Crystal record: WNi3 (I4/mmm)

This crystal was modelled from VNi3 (I4/mmm) by replacing V by W.

Our DFT code relaxed the cell in r2SCAN, with our DFT code's soft PAW datasets, plane waves to 500 eV, Gaussian smearing of 0.1 eV. A copy was also relaxed with the hybrid HSE06 (our DFT code).

Computing times, on virtual CPUs of a shared AMD EPYC server
Method | k-points | One run
r2SCAN (our DFT code) | 15×15×15 | 66 s on 1 CPU
r2SCAN+rVV10 (our DFT code) | 15×15×15 | 37 s on 1 CPU
HSE06 (our DFT code) | 12×12×12 | 38 s on 8 CPUs
PBEsol+DMFT (w2dynamics) | 20×20×20 | not given
One run is the wall time to compute the 4-atom cell from scratch, at fixed geometry with those k-points, plus any analysis of its bands, orbitals and charges, which differs between methods. DMFT's k-points and times are for primitive cells, which can have fewer atoms, and one run covers its bands and all the iterations of its loop.

The properties listed below are for a state with no moment on Ni. The plasma energy is the unscreened one, from the bands' slopes on the Fermi surface, which was sampled on a fine grid of its own, and not on the k-mesh. It is not the plasmon's energy, which is shifted by transitions between bands. Among metals that have been measured, Drude fits to optical data mostly come within 10% of such values for simple and noble metals. They are up to about 40% lower for transition metals and their compounds, and lower still for strongly correlated ones. The mean over directions is a root mean square, and can be far from the value in any one direction: here the values in the basal plane and along c differ by a factor of up to 1.9. Spin-orbit coupling can matter with W: in tests on metals with 5d elements, it lowered the plasma energy by 5% typically and 17% at most. The resistivity is only the part that phonons cause in a perfect, ordered crystal, by the Boltzmann equation with harmonic phonons and no thermal expansion. In tests, half of 74 compounds measured 1.1 to 2 times r2SCAN's value, or 1.2 to 2.1 times PBEsol's, in part from their defects. A quarter measured more, carbides often several times as much, and a few about a third less than was computed. Spin-orbit coupling is left out, and can matter with W: in tests with Ta, W, Re, Ir and Pt, leaving it out put the resistivity 4 to 36% low. The mean over directions is the inverse of the mean conductivity, and is near a polycrystal's value. HSE06 tends to make a metal's bands too wide and its moments too large, so a GGA is often nearer to measurement.

The crystal is tetragonal (I4/mmm). Its primitive cell in fractional coordinates:
a, b, c = 4.453, 4.453, 4.453 Å; α, β, γ = 133.03°, 133.03°, 68.6°
W 0 0 0
Ni 0.5 0.5 0
Ni 0.75 0.25 0.5
Ni 0.25 0.75 0.5

At 0 K, r2SCAN finds no imaginary vibration in a supercell of 500 atoms.

Property | Method and value
Formation energy (eV/atom) | r2SCAN gives −0.040, HSE06 gives 0.078
Volume per atom (Å³) | r2SCAN gives 11.59, HSE06 gives 11.49
Resistivity from phonons at 300 K (mean over directions), in μΩ cm | r2SCAN gives 21.5
Drude plasma energy (mean over directions), in eV | r2SCAN gives 4.31

It has no band gap in r2SCAN, and the states at the Fermi level are mainly Ni d and W d. It has none in HSE06 either. VdW-DF2 in the program VASP disagrees on the volume per atom, giving 12.78 Å³. Dynamical mean-field theory (PBEsol+DMFT in w2dynamics; U = 8.5 eV and J = 0.93 eV on Ni d) describes the paramagnet at 600 K. Such results depend on U and J. The paramagnet is a Fermi liquid. It has a mass enhancement of 1.2 and no large unscreened d moment.